Relaxed structures from a DFT study of Li on Zn's site in ZnInGaO4 (R3m); ordered model

They can include metastable forms, forms that only their symmetry keeps from distorting, and reference structures, such as a clean host or a free molecule. Many lattices were held, and may come from another functional.

A supercell with the defect (9 Ga, 9 In, 1 Li, 36 O and 8 Zn atoms, charge -1), relaxed in r2SCAN:
63
Lattice="-4.9757 -8.6182 0 -9.9514 0 0 3.3171 -3.8303 -8.603" pbc="T T T"
Li -6.631 -3.829 -8.601
O -8.29 -10.531 -8.042
O -4.975 -10.53 -8.047
O -1.657 -10.506 -8.027
O -6.632 -7.661 -8.047
O -3.321 -7.663 -8.047
O 0.003 -7.665 -8.05
O -4.951 -4.8 -8.027
O -1.662 -4.782 -8.05
O 1.639 -4.798 -8.04
Ga -11.614 -10.541 -6.106
Ga -8.288 -10.532 -6.066
Ga -4.978 -10.534 -6.07
O -9.94 -9.577 -6.06
O -6.634 -9.577 -6.094
O -3.332 -9.575 -6.072
Ga -9.949 -7.664 -6.082
Ga -6.635 -7.664 -6.071
Ga -3.322 -7.665 -6.077
O -8.292 -6.716 -6.078
O -4.981 -6.718 -6.072
O -1.659 -6.705 -6.099
Ga -8.286 -4.785 -6.119
Ga -4.983 -4.789 -6.105
Ga -1.66 -4.786 -6.082
O -3.311 -3.822 -6.059
O -0.01 -3.825 -6.078
O -6.635 -3.832 -6.045
O -9.958 -7.655 -4.121
O -6.644 -7.666 -4.116
O -3.303 -7.653 -4.121
O -8.306 -4.796 -4.136
O -4.967 -4.806 -4.123
O -1.656 -4.797 -4.121
O -6.645 -1.9 -4.123
O -3.3 -1.906 -4.103
O -0.009 -1.922 -4.116
In -9.953 -9.576 -3.055
In -8.292 -6.701 -3.055
In -9.949 -3.832 -3.055
In -6.635 -3.831 -3.086
In -3.317 -3.833 -3.055
In -13.284 -9.566 -3.02
In -6.615 -9.565 -2.993
In -11.61 -6.704 -3.041
In -4.974 -6.722 -3.02
O -11.598 -8.615 -1.981
O -8.306 -8.61 -1.981
O -4.966 -8.613 -1.983
O -9.948 -5.744 -1.983
O -6.64 -5.733 -1.991
O -3.307 -5.738 -1.981
O -8.284 -2.885 -1.991
O -4.978 -2.875 -1.99
O -1.657 -2.889 -1.981
Zn -6.609 -5.763 -0.01
Zn -3.338 -5.768 -0.004
Zn -9.949 -5.743 -0.006
Zn -4.978 -2.874 -0.009
Zn -8.295 -2.841 -0.011
Zn -1.65 -2.846 -0.003
Zn -6.665 -0.006 -0.004
Zn -3.29 -0.005 -0.003

A supercell with the defect (25 Ga, 25 In, 1 Li, 100 O and 24 Zn atoms, charge -1), relaxed in r2SCAN:
175
Lattice="-8.2929 -4.7879 8.603 0 9.5758 8.603 -8.2929 4.7879 -8.603" pbc="T T T"
Li -8.293 4.787 -8.6
Ga -9.944 3.835 -6.116
Ga -6.642 3.835 -6.116
Ga -8.293 6.694 -6.116
O -8.293 4.788 -6.046
O -9.964 3.823 -4.135
O -6.622 3.823 -4.135
O -8.293 6.717 -4.135
In -9.952 1.917 -3.062
In -6.634 1.917 -3.062
In -11.609 4.786 -3.062
In -8.293 4.788 -3.099
In -4.977 4.786 -3.062
In -9.95 7.66 -3.062
In -6.636 7.66 -3.062
In -13.27 1.914 -3.044
In -3.316 1.914 -3.044
In -8.293 10.535 -3.044
O -11.607 2.875 -1.988
O -8.293 2.879 -1.998
O -4.98 2.875 -1.988
O -9.946 5.742 -1.998
O -6.64 5.742 -1.998
O -8.293 8.614 -1.988
Zn -11.612 2.872 -0.017
Zn -8.293 2.877 -0.027
Zn -4.974 2.872 -0.016
Zn -9.948 5.743 -0.027
Zn -6.638 5.743 -0.027
Zn -8.293 8.62 -0.016
O -13.26 1.92 0.557
O -9.947 1.921 0.556
O -6.639 1.921 0.556
O -3.326 1.92 0.557
O -11.603 4.789 0.556
O -8.293 4.788 0.557
O -4.983 4.789 0.556
O -9.949 7.654 0.556
O -6.637 7.654 0.556
O -8.293 10.523 0.557
Ga -11.614 -0.952 2.525
Ga -8.293 -0.96 2.536
Ga -4.972 -0.952 2.525
O -13.26 0.012 2.534
O -9.948 0.003 2.517
O -6.638 0.003 2.517
O -3.326 0.012 2.534
Ga -13.263 1.918 2.526
Ga -9.949 1.917 2.53
Ga -6.637 1.917 2.53
Ga -3.322 1.918 2.526
O -14.912 2.874 2.534
O -11.602 2.877 2.517
O -8.293 2.876 2.519
O -4.984 2.877 2.517
O -1.673 2.875 2.534
Ga -14.924 4.782 2.525
Ga -11.608 4.789 2.529
Ga -8.293 4.788 2.531
Ga -4.978 4.789 2.53
Ga -1.662 4.782 2.525
O -13.264 5.747 2.517
O -9.949 5.744 2.519
O -6.637 5.744 2.519
O -3.322 5.747 2.517
Ga -13.271 7.662 2.536
Ga -9.951 7.658 2.529
Ga -6.634 7.658 2.529
Ga -3.315 7.662 2.536
O -11.609 8.614 2.517
O -8.293 8.609 2.517
O -4.977 8.614 2.517
Ga -11.603 10.534 2.525
Ga -8.293 10.527 2.526
Ga -4.983 10.534 2.525
O -9.946 11.477 2.534
O -6.64 11.477 2.534
O -11.604 -0.96 4.482
O -8.293 -0.973 4.49
O -4.982 -0.96 4.482
O -13.258 1.921 4.487
O -9.949 1.914 4.488
O -6.637 1.914 4.488
O -3.328 1.921 4.487
O -14.927 4.794 4.482
O -11.609 4.791 4.488
O -8.293 4.788 4.49
O -4.977 4.791 4.488
O -1.659 4.794 4.482
O -13.282 7.668 4.49
O -9.954 7.659 4.488
O -6.632 7.659 4.488
O -3.304 7.668 4.49
O -11.615 10.529 4.482
O -8.293 10.521 4.487
O -4.971 10.529 4.482
In -8.293 -2.896 5.597
In -9.95 -0.007 5.56
In -6.636 -0.007 5.56
In -11.61 2.873 5.563
In -8.293 2.871 5.565
In -4.976 2.873 5.563
In -9.953 5.746 5.565
In -6.633 5.746 5.565
In -13.274 5.75 5.56
In -3.312 5.75 5.56
In -14.947 8.63 5.597
In -11.617 8.62 5.56
In -8.293 8.618 5.563
In -4.969 8.62 5.56
In -1.639 8.63 5.597
O -9.96 -1.91 6.624
O -6.626 -1.91 6.624
O -11.612 0.955 6.619
O -8.293 0.956 6.625
O -4.974 0.955 6.619
O -13.272 3.83 6.619
O -9.952 3.83 6.627
O -6.634 3.83 6.627
O -3.314 3.83 6.619
O -14.927 6.693 6.624
O -11.612 6.704 6.624
O -8.293 6.703 6.627
O -4.974 6.704 6.625
O -1.659 6.693 6.624
O -13.26 9.581 6.624
O -9.953 9.579 6.619
O -6.633 9.579 6.619
O -3.326 9.581 6.624
Zn -9.929 -1.943 8.601
Zn -6.657 -1.943 8.601
Zn -8.293 0.944 8.602
Zn -11.612 0.953 8.592
Zn -4.974 0.953 8.592
Zn -13.274 3.831 8.592
Zn -9.954 3.829 8.605
Zn -6.632 3.829 8.605
Zn -3.312 3.831 8.592
Zn -14.94 6.736 8.601
Zn -11.622 6.71 8.602
Zn -8.293 6.706 8.605
Zn -4.964 6.71 8.602
Zn -1.646 6.736 8.601
Zn -13.304 9.57 8.601
Zn -9.955 9.58 8.592
Zn -6.631 9.58 8.592
Zn -3.282 9.57 8.601
O -8.293 -2.847 9.174
O -9.96 -0.003 9.159
O -6.626 -0.003 9.159
O -11.616 2.869 9.161
O -8.293 2.867 9.158
O -4.97 2.869 9.161
O -13.275 5.739 9.159
O -9.957 5.748 9.158
O -6.629 5.748 9.158
O -3.311 5.739 9.159
O -14.905 8.605 9.173
O -11.608 8.627 9.159
O -8.293 8.625 9.161
O -4.978 8.627 9.159
O -1.681 8.605 9.174
O -8.293 0.95 11.106
Ga -8.293 2.868 11.136
O -9.951 3.831 11.101
O -6.635 3.831 11.101
Ga -9.956 5.748 11.136
Ga -6.63 5.748 11.136
O -11.617 6.707 11.106
O -8.293 6.702 11.101
O -4.969 6.707 11.106
O -8.293 2.863 13.08
O -9.96 5.75 13.08
O -6.626 5.75 13.08
O -8.293 4.788 15.222

A supercell with the defect (9 Ga, 9 In, 1 Li, 36 O and 8 Zn atoms, charge -1), relaxed in HSE06:
63
Lattice="-4.9688 -8.6062 0 -9.9376 0 0 3.3125 -3.825 -8.6122" pbc="T T T"
O -8.279 -10.516 -8.042
O -4.97 -10.515 -8.047
O -1.656 -10.493 -8.027
O -6.624 -7.651 -8.047
O -3.317 -7.652 -8.047
O 0.002 -7.654 -8.049
O -4.947 -4.792 -8.027
O -1.66 -4.776 -8.049
O 1.638 -4.791 -8.036
Ga -11.599 -10.527 -6.111
Ga -8.278 -10.517 -6.067
Ga -4.972 -10.519 -6.072
O -9.926 -9.564 -6.06
O -6.626 -9.564 -6.091
O -3.329 -9.562 -6.072
Ga -9.936 -7.654 -6.084
Ga -6.626 -7.653 -6.072
Ga -3.318 -7.654 -6.079
O -8.281 -6.707 -6.077
O -4.975 -6.709 -6.072
O -1.657 -6.695 -6.096
Ga -8.276 -4.778 -6.12
Ga -4.978 -4.782 -6.111
Ga -1.658 -4.779 -6.084
O -3.307 -3.816 -6.06
O -0.011 -3.82 -6.076
O -6.627 -3.827 -6.043
O -6.636 -7.654 -4.117
O -9.944 -7.645 -4.121
O -3.299 -7.643 -4.122
O -8.295 -4.789 -4.135
O -4.961 -4.798 -4.123
O -1.655 -4.79 -4.121
O -6.635 -1.898 -4.124
O -3.297 -1.904 -4.103
O -0.009 -1.92 -4.117
In -9.94 -9.562 -3.062
In -8.281 -6.692 -3.062
In -9.935 -3.826 -3.062
In -6.626 -3.826 -3.093
In -3.313 -3.827 -3.062
In -13.265 -9.553 -3.028
In -6.606 -9.552 -3.003
In -11.594 -6.694 -3.05
In -4.968 -6.712 -3.028
O -11.583 -8.602 -1.994
O -8.293 -8.598 -1.993
O -4.96 -8.601 -2
O -9.935 -5.736 -1.996
O -6.63 -5.725 -2.004
O -3.303 -5.73 -1.993
O -8.273 -2.88 -2.004
O -4.971 -2.87 -2.003
O -1.655 -2.883 -1.993
Li -4.967 -8.605 -0.004
Zn -6.601 -5.756 -0.014
Zn -3.335 -5.76 -0.007
Zn -9.936 -5.735 -0.012
Zn -4.972 -2.869 -0.014
Zn -8.286 -2.837 -0.014
Zn -1.648 -2.84 -0.006
Zn -6.657 -0.006 -0.007
Zn -3.284 -0.006 -0.006

A supercell with the defect (9 Ga, 9 In, 1 Li, 36 O and 8 Zn atoms, charge -1), relaxed in PBEsol:
63
Lattice="-4.9748 -8.6167 0 -9.9497 0 0 3.3166 -3.8296 -8.5971" pbc="T T T"
O -8.29 -10.53 -8.039
O -4.974 -10.529 -8.044
O -1.658 -10.504 -8.024
O -6.631 -7.658 -8.044
O -3.321 -7.661 -8.044
O 0.002 -7.664 -8.046
O -4.952 -4.798 -8.024
O -1.662 -4.781 -8.046
O 1.639 -4.797 -8.034
Ga -11.612 -10.539 -6.104
Ga -8.287 -10.53 -6.061
Ga -4.978 -10.532 -6.066
O -9.938 -9.576 -6.054
O -6.634 -9.575 -6.093
O -3.333 -9.574 -6.067
Ga -9.948 -7.663 -6.077
Ga -6.634 -7.663 -6.066
Ga -3.322 -7.663 -6.072
O -8.291 -6.716 -6.072
O -4.981 -6.718 -6.067
O -1.659 -6.703 -6.096
Ga -8.287 -4.785 -6.113
Ga -4.982 -4.788 -6.103
Ga -1.66 -4.785 -6.077
O -3.311 -3.821 -6.054
O -0.011 -3.824 -6.072
O -6.635 -3.832 -6.041
O -9.957 -7.654 -4.115
O -6.644 -7.665 -4.111
O -3.303 -7.652 -4.116
O -8.305 -4.795 -4.13
O -4.966 -4.805 -4.118
O -1.657 -4.797 -4.115
O -6.644 -1.899 -4.119
O -3.299 -1.905 -4.097
O -0.01 -1.922 -4.111
In -9.952 -9.574 -3.052
In -8.291 -6.7 -3.05
In -9.948 -3.831 -3.05
In -6.634 -3.83 -3.083
In -3.317 -3.832 -3.051
In -13.282 -9.564 -3.019
In -6.614 -9.563 -2.99
In -11.608 -6.702 -3.036
In -4.974 -6.721 -3.018
O -11.597 -8.613 -1.978
O -8.304 -8.609 -1.977
O -4.965 -8.611 -1.979
O -9.946 -5.743 -1.979
O -6.638 -5.732 -1.988
O -3.308 -5.737 -1.978
O -8.283 -2.883 -1.988
O -4.978 -2.874 -1.987
O -1.657 -2.887 -1.977
Zn -6.609 -5.76 -0.01
Zn -3.339 -5.765 -0.003
Zn -9.948 -5.742 -0.005
Zn -4.978 -2.873 -0.009
Zn -8.294 -2.841 -0.01
Zn -1.653 -2.844 -0.001
Li -9.949 0 0.001
Zn -6.663 -0.007 -0.003
Zn -3.291 -0.007 -0.001
